Computed properties of CsLiPtF6 (P312)

CsLiPtF6 was modelled from RbLiPdF6 (P312) by replacing Rb by Cs, then replacing Pd by Pt.

How was it computed?
The geometry is from HSE06 (our DFT code, 420 eV cutoff) under symmetry constraints. Values from r2SCAN (our DFT code) and the machine-learned potential PET-OMAD-S follow a separate relaxation.

Computing times, on virtual CPUs of a shared AMD EPYC server
Method | k-points | One run
HSE06 (our DFT code) | 6×6×4 | 66 s on 2 CPUs
r2SCAN (our DFT code) | 6×6×4 | 38 s on 1 CPU
SCAN (GPAW) | 6×6×4 | not given
DD-RSH-CAM (VASP) | 3×3×2 | not given
PET-OMAD-S | n/a | under 1 s on 1 CPU
One run is the wall time to compute the 9-atom cell from scratch, at fixed geometry with those k-points, plus any analysis of its bands, orbitals and charges, which differs between methods. One run of DD-RSH-CAM (VASP) leaves out the run for its permittivity.

Spin-orbit coupling is left out of the properties listed below, though the crystal holds Pt.

What does the calculation predict?
Band gap (eV): HSE06 gives 5.09, r2SCAN gives 3.30
Formation energy (eV/atom): HSE06 gives −2.259, r2SCAN gives −2.344
Volume per atom (Å³): HSE06 gives 18.25, r2SCAN gives 17.78, PET-OMAD-S gives 17.74
Bulk modulus (GPa): PET-OMAD-S gives 24
Shear modulus (GPa): PET-OMAD-S gives 10
Debye temperature from elasticity (K): PET-OMAD-S gives 190

In HSE06 the gap is indirect. The hybrid DD-RSH-CAM in the program VASP disagrees on the band gap, giving 9.70 eV. The Bethe-Salpeter method HSE06+BSE in the program VASP has no result, as its attraction between an electron and a hole came out nearly as large as the gap, or larger.

What is known of its stability?
At 0 K, HSE06 finds no imaginary vibration at the zone centre.

Where are the atoms?
The crystal is trigonal (P312). Its primitive cell in fractional coordinates:
a, b, c = 5.351, 5.351, 6.624 Å; α, β, γ = 90°, 90°, 120°
Li 0.3333 0.6667 0.5
F 0.377 0.0226 0.6623
F 0.9774 0.3543 0.6623
F 0.6457 0.623 0.6623
F 0.9774 0.623 0.3377
F 0.6457 0.0226 0.3377
F 0.377 0.3543 0.3377
Cs 0 0 0
Pt 0.6667 0.3333 0.5

Cs has 6 F at 2.97 Å; Li has 6 F at 2.10 Å; Pt has 6 F at 1.94 Å.